Relaxed structures: PdTl2F6

Films of PdTl2F6 were cut with (10-10) or (10-11) faces. Each has the bulk's composition, and bare surfaces. Indices refer to the conventional cell of the ordered crystal (P-3m1). The in-plane lattice was held at the bulk's, and all atoms relaxed.

PdTl2F6 (P-3m1), relaxed in PBEsol (our DFT code):
{"group": "P-3m1", "cell": {"a": 5.865, "c": 4.77}, "sites": [["F", "6i", 0.1587, 0.3175, 0.2205], ["Pd", "1a", 0, 0, 0], ["Tl", "2d", "1/3", "2/3", 0.7036]]}

PdTl2F6 (P-3m1), relaxed in r2SCAN (our DFT code):
{"group": "P-3m1", "cell": {"a": 5.897, "c": 4.753}, "sites": [["F", "6i", 0.1576, 0.3153, 0.2223], ["Pd", "1a", 0, 0, 0], ["Tl", "2d", "1/3", "2/3", 0.6998]]}

PdTl2F6 (P-3m1), relaxed in r2SCAN+SOC (our DFT code):
{"group": "P-3m1", "cell": {"a": 5.894, "c": 4.748}, "sites": [["F", "6i", 0.1578, 0.3156, 0.2226], ["Pd", "1a", 0, 0, 0], ["Tl", "2d", "1/3", "2/3", 0.6994]]}

PdTl2F6 (P-3m1), relaxed in LDA (SIESTA):
{"group": "P-3m1", "cell": {"a": 5.734, "c": 4.517}, "sites": [["F", "6i", 0.1634, 0.3267, 0.2289], ["Pd", "1a", 0, 0, 0], ["Tl", "2d", "1/3", "2/3", 0.7078]]}

The (10-10) surface of PdTl2F6 (P-3m1), 10.2 Å film, relaxed in HSE06 (our DFT code):
18
Lattice="6.0015 0 0 0 4.9918 0 0 0 21.466" pbc="T T F"
F 3.001 4.248 6.495
Tl 0 3.454 6.642
F 1.6 1.336 7.389
F 4.401 1.336 7.389
Pd 3.001 0.258 8.091
F 1.615 4.151 8.838
F 4.386 4.151 8.838
F 3.001 1.23 9.755
Tl 0 1.367 10.028
Tl 3.001 3.625 11.438
F 0 3.762 11.711
F 1.386 0.841 12.628
F 4.616 0.841 12.628
Pd 0 4.734 13.375
F 1.4 3.656 14.077
F 4.601 3.656 14.077
Tl 3.001 1.538 14.824
F 0 0.744 14.971

The (10-10) surface of PdTl2F6 (P-3m1), 10.2 Å film, relaxed in PBEsol (our DFT code):
18
Lattice="5.8655 0 0 0 4.7706 0 0 0 21.466" pbc="T T F"
F 2.933 3.764 6.577
Tl 0 3.27 6.72
F 1.503 1.092 7.391
F 4.362 1.092 7.391
Pd 2.933 0.06 8.153
F 1.524 3.768 8.951
F 4.342 3.768 8.951
F 2.933 1.097 9.792
Tl 0 1.346 9.962
Tl 2.933 3.425 11.504
F 0 3.673 11.674
F 1.409 1.002 12.515
F 4.457 1.002 12.515
Pd 0 4.711 13.313
F 1.429 3.678 14.075
F 4.436 3.678 14.075
Tl 2.933 1.501 14.746
F 0 1.006 14.889

The (10-10) surface of PdTl2F6 (P-3m1), 10.2 Å film, relaxed in r2SCAN (our DFT code):
18
Lattice="5.8991 0 0 0 4.7504 0 0 0 21.466" pbc="T T F"
F 2.95 3.754 6.562
Tl 0 3.268 6.668
F 1.523 1.106 7.391
F 4.376 1.106 7.391
Pd 2.95 0.061 8.143
F 1.54 3.738 8.927
F 4.359 3.738 8.927
F 2.95 1.091 9.788
Tl 0 1.368 9.959
Tl 2.95 3.383 11.507
F 0 3.66 11.678
F 1.41 1.012 12.539
F 4.489 1.012 12.539
Pd 0 4.69 13.323
F 1.426 3.645 14.075
F 4.473 3.645 14.075
Tl 2.95 1.483 14.798
F 0 0.996 14.904

The (10-10) surface of PdTl2F6 (P-3m1), 10.2 Å film, relaxed in r2SCAN+SOC (our DFT code):
18
Lattice="5.8941 0 0 0 4.7482 0 0 0 21.466" pbc="T T F"
F 2.947 3.757 6.562
Tl 0 3.262 6.674
F 1.52 1.111 7.396
F 4.374 1.111 7.396
Pd 2.947 0.064 8.145
F 1.537 3.737 8.926
F 4.358 3.737 8.926
F 2.947 1.09 9.793
Tl 0 1.366 9.961
Tl 2.947 3.383 11.505
F 0 3.658 11.673
F 1.41 1.011 12.54
F 4.484 1.011 12.54
Pd 0 4.685 13.321
F 1.427 3.637 14.07
F 4.467 3.637 14.07
Tl 2.947 1.486 14.792
F 0 0.991 14.904

The (10-10) surface of PdTl2F6 (P-3m1), 10.2 Å film, relaxed in LDA (SIESTA):
18
Lattice="5.7342 0 0 0 4.5164 0 0 0 21.466" pbc="T T F"
Tl 0 3.154 6.745
F 2.867 3.443 6.659
F 1.425 1.005 7.438
F 4.31 1.005 7.438
Pd 2.867 0.008 8.216
F 1.452 3.49 9.026
F 4.282 3.49 9.026
F 2.867 1.051 9.841
Tl 0 1.287 9.952
Tl 2.867 3.229 11.514
F 0 3.466 11.625
F 1.415 1.026 12.44
F 4.319 1.026 12.44
Pd 0 4.509 13.25
F 1.443 3.511 14.028
F 4.292 3.511 14.028
Tl 2.867 1.363 14.721
F 0 1.073 14.807

The (10-11) surface of PdTl2F6 (P-3m1), 10.4 Å film, relaxed in HSE06 (our DFT code):
27
Lattice="6.0015 0 0 -3.0007 7.2065 0 0 0 22.5916" pbc="T T F"
F -1.606 4.082 6.432
F 1.606 4.082 6.432
Tl 0 1.968 7.378
F 3.001 2.025 7.404
Pd 3.001 3.908 7.701
Tl 0 6.136 7.913
F 3.001 5.795 8
F 1.599 3.75 9.004
F 4.402 3.75 9.004
F 1.624 0.628 9.99
F 4.378 0.628 9.99
F 0 5.788 10.923
Tl 3.001 5.433 11.165
Pd 3.001 0.453 11.296
Tl 0 2.679 11.427
F 3.001 2.323 11.669
F 1.624 0.278 12.601
F 4.378 0.278 12.601
F -1.402 4.362 13.587
F 1.402 4.362 13.587
F 0 2.317 14.592
Tl 3.001 1.975 14.678
Pd 0 4.204 14.89
F 0 6.086 15.187
Tl 3.001 6.143 15.214
F -1.394 4.03 16.16
F 1.394 4.03 16.16

The (10-11) surface of PdTl2F6 (P-3m1), 10.4 Å film, relaxed in PBEsol (our DFT code):
27
Lattice="5.8655 0 0 -2.9328 6.9687 0 0 0 22.5916" pbc="T T F"
F -1.521 3.816 6.543
F 1.521 3.816 6.543
F 2.933 1.776 7.558
Tl 0 1.691 7.697
Pd 2.933 3.678 7.815
Tl 0 5.79 7.97
F 2.933 5.593 8.076
F 1.514 3.566 9.134
F 4.351 3.566 9.134
F 1.53 0.572 9.985
F 4.336 0.572 9.985
F 0 5.514 10.944
Tl 2.933 5.233 11.11
Pd 2.933 0.438 11.296
Tl 0 2.61 11.482
F 2.933 2.33 11.648
F 1.53 0.304 12.606
F 4.336 0.304 12.606
F -1.419 4.278 13.458
F 1.419 4.278 13.458
F 0 2.251 14.516
Tl 2.933 2.054 14.621
Pd 0 4.165 14.777
Tl 2.933 6.153 14.895
F 0 6.068 15.034
F -1.412 4.028 16.048
F 1.412 4.028 16.048

The (10-11) surface of PdTl2F6 (P-3m1), 10.4 Å film, relaxed in r2SCAN (our DFT code):
27
Lattice="5.8991 0 0 -2.9496 6.976 0 0 0 22.5916" pbc="T T F"
F -1.541 3.793 6.561
F 1.541 3.793 6.561
F 2.95 1.749 7.58
Tl 0 1.617 7.716
Pd 2.95 3.651 7.833
Tl 0 5.775 7.959
F 2.95 5.568 8.096
F 1.526 3.535 9.152
F 4.373 3.535 9.152
F 1.549 0.575 9.981
F 4.35 0.575 9.981
F 0 5.52 10.945
Tl 2.95 5.215 11.13
Pd 2.95 0.438 11.296
Tl 0 2.637 11.462
F 2.95 2.332 11.646
F 1.549 0.301 12.611
F 4.35 0.301 12.611
F -1.423 4.317 13.44
F 1.423 4.317 13.44
F 0 2.285 14.496
Tl 2.95 2.077 14.632
Pd 0 4.201 14.758
Tl 2.95 6.236 14.876
F 0 6.103 15.012
F -1.409 4.059 16.031
F 1.409 4.059 16.031

The (10-11) surface of PdTl2F6 (P-3m1), 10.4 Å film, relaxed in r2SCAN+SOC (our DFT code):
27
Lattice="5.8941 0 0 -2.9471 6.9732 0 0 0 22.5916" pbc="T T F"
F -1.537 3.789 6.565
F 1.537 3.789 6.565
F 2.947 1.743 7.58
Tl 0 1.611 7.722
Pd 2.947 3.644 7.837
Tl 0 5.764 7.96
F 2.947 5.56 8.104
F 1.523 3.526 9.155
F 4.371 3.526 9.155
F 1.545 0.577 9.982
F 4.349 0.577 9.982
F 0 5.517 10.943
Tl 2.947 5.214 11.131
Pd 2.947 0.438 11.296
Tl 0 2.635 11.461
F 2.947 2.332 11.648
F 1.545 0.299 12.61
F 4.349 0.299 12.61
F -1.424 4.323 13.437
F 1.424 4.323 13.437
F 0 2.289 14.488
Tl 2.947 2.085 14.632
Pd 0 4.205 14.755
Tl 2.947 6.238 14.87
F 0 6.106 15.011
F -1.41 4.06 16.027
F 1.41 4.06 16.027

The (10-11) surface of PdTl2F6 (P-3m1), 10.4 Å film, relaxed in LDA (SIESTA):
27
Lattice="5.7342 0 0 -2.8671 6.7143 0 0 0 22.5916" pbc="T T F"
F -1.449 3.554 6.705
F 1.449 3.554 6.705
F 2.867 1.543 7.729
Tl 0 1.469 7.844
Pd 2.867 3.444 7.963
Tl 0 5.506 8.083
F 2.867 5.359 8.199
F 1.447 3.364 9.271
F 4.288 3.364 9.271
F 1.455 0.518 9.995
F 4.279 0.518 9.995
F 0 5.243 10.954
Tl 2.867 5.029 11.115
Pd 2.867 0.422 11.296
Tl 0 2.529 11.477
F 2.867 2.314 11.638
F 1.455 0.325 12.596
F 4.279 0.325 12.596
F -1.421 4.194 13.321
F 1.421 4.194 13.321
F 0 2.199 14.392
Tl 2.867 2.051 14.509
Pd 0 4.114 14.629
Tl 2.867 6.089 14.747
F 0 6.014 14.863
F -1.418 4.003 15.887
F 1.418 4.003 15.887
